Relaxed structures: GeN2

The amount of Cl in GeN2 was varied, by putting it in place of one N atom in cells of 24 and 12 atoms. In each cell the atoms and the lattice relaxed.

GeN2 (Pa-3), relaxed in PBEsol+D3(BJ) (VASP):
{"group": "Pa-3", "cell": {"a": 4.684}, "sites": [["Ge", "4a", 0, 0, 0], ["N", "8c", 0.0885, 0.5885, 0.9115]]}

Cl substituting for N in GeN2 (Pa-3), 6.25% Cl, relaxed in HSE06 (VASP):
{"group": "R3", "cell": {"a": 6.713, "c": 16.574}, "sites": [["Cl", "3a", 0, 0, 0.8087], ["Ge", "3a", 0, 0, 0.5015], ["Ge", "3a", 0, 0, 0.9988], ["Ge", "9b", 0.1733, 0.3483, 0.333], ["Ge", "9b", 0.1778, 0.3621, 0.8379], ["N", "3a", 0, 0, 0.2127], ["N", "3a", 0, 0, 0.2997], ["N", "3a", 0, 0, 0.6707], ["N", "9b", 0.0462, 0.7769, 0.07], ["N", "9b", 0.0501, 0.6165, 0.232], ["N", "9b", 0.1055, 0.3879, 0.099], ["N", "9b", 0.1077, 0.391, 0.5973]]}

Cl substituting for N in GeN2 (Pa-3), 6.25% Cl, relaxed in PBEsol (Quantum ESPRESSO):
{"group": "R3", "cell": {"a": 6.762, "c": 16.672}, "sites": [["Cl", "3a", 0, 0, 0.8067], ["Ge", "3a", 0, 0, 0.5021], ["Ge", "3a", 0, 0, 0.9989], ["Ge", "9b", 0.1728, 0.3476, 0.3332], ["Ge", "9b", 0.1771, 0.3617, 0.8382], ["N", "3a", 0, 0, 0.2135], ["N", "3a", 0, 0, 0.2998], ["N", "3a", 0, 0, 0.6685], ["N", "9b", 0.0473, 0.7777, 0.0704], ["N", "9b", 0.0487, 0.6153, 0.2323], ["N", "9b", 0.1062, 0.3872, 0.099], ["N", "9b", 0.1091, 0.3908, 0.5971]]}

Cl substituting for N in GeN2 (Pa-3), 6.25% Cl, relaxed in r2SCAN (VASP):
{"group": "R3", "cell": {"a": 6.755, "c": 16.688}, "sites": [["Cl", "3a", 0, 0, 0.8085], ["Ge", "3a", 0, 0, 0.5013], ["Ge", "3a", 0, 0, 0.999], ["Ge", "9b", 0.1734, 0.3484, 0.3328], ["Ge", "9b", 0.1775, 0.3617, 0.838], ["N", "3a", 0, 0, 0.2126], ["N", "3a", 0, 0, 0.2998], ["N", "3a", 0, 0, 0.6702], ["N", "9b", 0.0456, 0.7767, 0.0701], ["N", "9b", 0.0495, 0.7665, 0.5655], ["N", "9b", 0.1054, 0.3881, 0.0991], ["N", "9b", 0.1075, 0.3912, 0.5975]]}

Cl substituting for N in GeN2 (Pa-3), 6.25% Cl, relaxed in PBEsol+D3(BJ) (VASP):
{"group": "R3", "cell": {"a": 6.757, "c": 16.624}, "sites": [["Cl", "3a", 0, 0, 0.8059], ["Ge", "3a", 0, 0, 0.5028], ["Ge", "3a", 0, 0, 0.9986], ["Ge", "9b", 0.1723, 0.3461, 0.3335], ["Ge", "9b", 0.1766, 0.3616, 0.838], ["N", "3a", 0, 0, 0.214], ["N", "3a", 0, 0, 0.3001], ["N", "3a", 0, 0, 0.6677], ["N", "9b", 0.0476, 0.7776, 0.0702], ["N", "9b", 0.0484, 0.6151, 0.2324], ["N", "9b", 0.1067, 0.3877, 0.099], ["N", "9b", 0.1094, 0.391, 0.5971]]}

Cl substituting for N in GeN2 (Pa-3), 12.5% Cl, relaxed in HSE06 (VASP):
{"group": "R3", "cell": {"a": 6.864, "c": 8.49}, "sites": [["Cl", "3a", 0, 0, 0.3599], ["Ge", "3a", 0, 0, 0.0019], ["Ge", "9b", 0.1843, 0.813, 0.3316], ["N", "3a", 0, 0, 0.6368], ["N", "9b", 0.0491, 0.2779, 0.8654], ["N", "9b", 0.1039, 0.7201, 0.8035]]}

Cl substituting for N in GeN2 (Pa-3), 12.5% Cl, relaxed in PBEsol (Quantum ESPRESSO):
{"group": "R3", "cell": {"a": 6.921, "c": 8.537}, "sites": [["Cl", "3a", 0, 0, 0.361], ["Ge", "3a", 0, 0, 0.0021], ["Ge", "9b", 0.1837, 0.8128, 0.3307], ["N", "3a", 0, 0, 0.6379], ["N", "9b", 0.0508, 0.2792, 0.8645], ["N", "9b", 0.1051, 0.7223, 0.8044]]}

Cl substituting for N in GeN2 (Pa-3), 12.5% Cl, relaxed in r2SCAN (VASP):
{"group": "R3", "cell": {"a": 6.907, "c": 8.561}, "sites": [["Cl", "3a", 0, 0, 0.3606], ["Ge", "3a", 0, 0, 0.0018], ["Ge", "9b", 0.1839, 0.8128, 0.3316], ["N", "3a", 0, 0, 0.6375], ["N", "9b", 0.0484, 0.2778, 0.865], ["N", "9b", 0.1038, 0.72, 0.8035]]}

Cl substituting for N in GeN2 (Pa-3), 12.5% Cl, relaxed in PBEsol+D3(BJ) (VASP):
{"group": "R3", "cell": {"a": 6.917, "c": 8.492}, "sites": [["Cl", "3a", 0, 0, 0.3615], ["Ge", "3a", 0, 0, 0.0018], ["Ge", "9b", 0.1829, 0.8136, 0.33], ["N", "3a", 0, 0, 0.6378], ["N", "9b", 0.0513, 0.2795, 0.8651], ["N", "9b", 0.1052, 0.7219, 0.8046]]}
